Relaxed structures: SrLa2Ag

In SrLa2Ag, every Ag atom was replaced by Cu or Au. Each began in the structure of SrLa2Ag, and the atoms and the lattice relaxed within its symmetry.

SrLa2Ag (P4mm), relaxed in PBEsol (our DFT code):
{"group": "P4mm", "cell": {"a": 3.766, "c": 9.233}, "sites": [["Ag", "1b", 0.5, 0.5, 0.2176], ["La", "1a", 0, 0, 0.4074], ["La", "1b", 0.5, 0.5, 0.6678], ["Sr", "1a", 0, 0, 0.0001]]}

SrLa2Ag (P4mm), relaxed in PBEsol+D3(BJ) (VASP):
{"group": "P4mm", "cell": {"a": 3.67, "c": 8.961}, "sites": [["Ag", "1b", 0.5, 0.5, 0.2142], ["La", "1a", 0, 0, 0.4124], ["La", "1b", 0.5, 0.5, 0.6708], ["Sr", "1a", 0, 0, 0.9955]]}

SrLa2Ag (P4mm), relaxed in SG4 (VASP):
{"group": "P4mm", "cell": {"a": 3.776, "c": 9.287}, "sites": [["Ag", "1b", 0.5, 0.5, 0.2196], ["La", "1a", 0, 0, 0.4067], ["La", "1b", 0.5, 0.5, 0.6666], ["Sr", "1a", 0, 0, 0.0001]]}

SrLa2Ag (P4mm), relaxed in r2SCAN (our DFT code):
{"group": "P4mm", "cell": {"a": 3.834, "c": 9.571}, "sites": [["Ag", "1b", 0.5, 0.5, 0.2177], ["La", "1a", 0, 0, 0.4047], ["La", "1b", 0.5, 0.5, 0.6661], ["Sr", "1a", 0, 0, 0.0045]]}

SrLa2Cu (P4mm), relaxed in PBEsol+D3(BJ) (VASP):
{"group": "P4mm", "cell": {"a": 3.588, "c": 8.834}, "sites": [["Cu", "1b", 0.5, 0.5, 0.223], ["La", "1a", 0, 0, 0.3998], ["La", "1b", 0.5, 0.5, 0.6663], ["Sr", "1a", 0, 0, 0.0039]]}

SrLa2Cu (P4mm), relaxed in SG4 (VASP):
{"group": "P4mm", "cell": {"a": 3.688, "c": 9.183}, "sites": [["Cu", "1b", 0.5, 0.5, 0.2285], ["La", "1a", 0, 0, 0.3949], ["La", "1b", 0.5, 0.5, 0.6621], ["Sr", "1a", 0, 0, 0.0075]]}

SrLa2Cu (P4mm), relaxed in r2SCAN (our DFT code):
{"group": "P4mm", "cell": {"a": 3.745, "c": 9.468}, "sites": [["Cu", "1b", 0.5, 0.5, 0.2276], ["La", "1a", 0, 0, 0.392], ["La", "1b", 0.5, 0.5, 0.6614], ["Sr", "1a", 0, 0, 0.012]]}

SrLa2Au (P4mm), relaxed in PBEsol+D3(BJ) (VASP):
{"group": "P4mm", "cell": {"a": 3.677, "c": 8.817}, "sites": [["Au", "1b", 0.5, 0.5, 0.2175], ["La", "1a", 0, 0, 0.4079], ["La", "1b", 0.5, 0.5, 0.6681], ["Sr", "1a", 0, 0, 0.9995]]}

SrLa2Au (P4mm), relaxed in SG4 (VASP):
{"group": "P4mm", "cell": {"a": 3.77, "c": 9.15}, "sites": [["Au", "1b", 0.5, 0.5, 0.2237], ["La", "1a", 0, 0, 0.4005], ["La", "1b", 0.5, 0.5, 0.6635], ["Sr", "1a", 0, 0, 0.0053]]}

SrLa2Au (P4mm), relaxed in r2SCAN (our DFT code):
{"group": "P4mm", "cell": {"a": 3.827, "c": 9.428}, "sites": [["Au", "1b", 0.5, 0.5, 0.2204], ["La", "1a", 0, 0, 0.3981], ["La", "1b", 0.5, 0.5, 0.6641], ["Sr", "1a", 0, 0, 0.0104]]}

SrLa2Cu (P4mm), held on the lattice of SrLa2Ag, relaxed in PBEsol (our DFT code):
{"group": "P4mm", "cell": {"a": 3.766, "c": 9.233}, "sites": [["Cu", "1b", 0.5, 0.5, 0.2312], ["La", "1a", 0, 0, 0.3928], ["La", "1b", 0.5, 0.5, 0.6603], ["Sr", "1a", 0, 0, 0.0087]]}

SrLa2Cu (P4mm), held on the lattice of SrLa2Ag, relaxed in PBEsol+D3(BJ) (VASP):
{"group": "P4mm", "cell": {"a": 3.67, "c": 8.961}, "sites": [["Cu", "1b", 0.5, 0.5, 0.2261], ["La", "1a", 0, 0, 0.3966], ["La", "1b", 0.5, 0.5, 0.6649], ["Sr", "1a", 0, 0, 0.0054]]}

SrLa2Cu (P4mm), held on the lattice of SrLa2Ag, relaxed in SG4 (VASP):
{"group": "P4mm", "cell": {"a": 3.776, "c": 9.288}, "sites": [["Cu", "1b", 0.5, 0.5, 0.2328], ["La", "1a", 0, 0, 0.3927], ["La", "1b", 0.5, 0.5, 0.6591], ["Sr", "1a", 0, 0, 0.0083]]}

SrLa2Cu (P4mm), held on the lattice of SrLa2Ag, relaxed in r2SCAN (our DFT code):
{"group": "P4mm", "cell": {"a": 3.834, "c": 9.575}, "sites": [["Cu", "1b", 0.5, 0.5, 0.2322], ["La", "1a", 0, 0, 0.3899], ["La", "1b", 0.5, 0.5, 0.658], ["Sr", "1a", 0, 0, 0.0129]]}
